Orthorhombic ScVSi2 from first principles

The starting structure is that of TiSi (Pnma), with Ti replaced by equal parts of Sc and V in one ordered arrangement.

Quantum ESPRESSO relaxed the cell in PBEsol, with GBRV 1.5 ultrasoft PBEsol pseudopotentials, cutoffs of 40 Ry for the orbitals and 320 Ry for the density, and Gaussian smearing of 0.1 eV. A copy was also relaxed with the machine-learned potential PET-OMat-S.

Computing times, on virtual CPUs of a shared server
Method | k-points | One run
PBEsol (Quantum ESPRESSO) | 10×7×6 | 76 s on 8 CPUs
PET-OMat-S | n/a | under 1 s on 1 CPU
One run is the wall time to compute the 8-atom cell from scratch, at fixed geometry with those k-points, plus any analysis of its bands, orbitals and charges, which differs between methods.

The density of states is a broadened average over interpolated bands, and can be 20% or more from the value at the Fermi level itself.

The crystal is orthorhombic (Pmc21). Its primitive cell in POSCAR format:
ScVSi2
1.0
3.639 0 0
0 5.0234 0
0 0 6.5356
Si Sc V
4 2 2
Direct
0 0.6166 0.5413
0.5 0.8982 0.4562
0.5 0.1018 0.9562
0 0.3834 0.0413
0.5 0.3791 0.3249
0.5 0.6209 0.8249
0 0.1228 0.6776
0 0.8772 0.1776

Property | PBEsol | PET-OMat-S
Formation energy (eV/atom) | −0.612 | −0.534
Volume per atom (Å³) | 14.93 | 15.39
Bulk modulus (GPa) | n/a | 126
Density of states at E_F (states/eV per atom) | 0.35 | n/a

It has no band gap in PBEsol, and the states at the Fermi level are mainly V d and Sc d.

At 0 K, PET-OMat-S finds no imaginary vibration in a supercell of 64 atoms.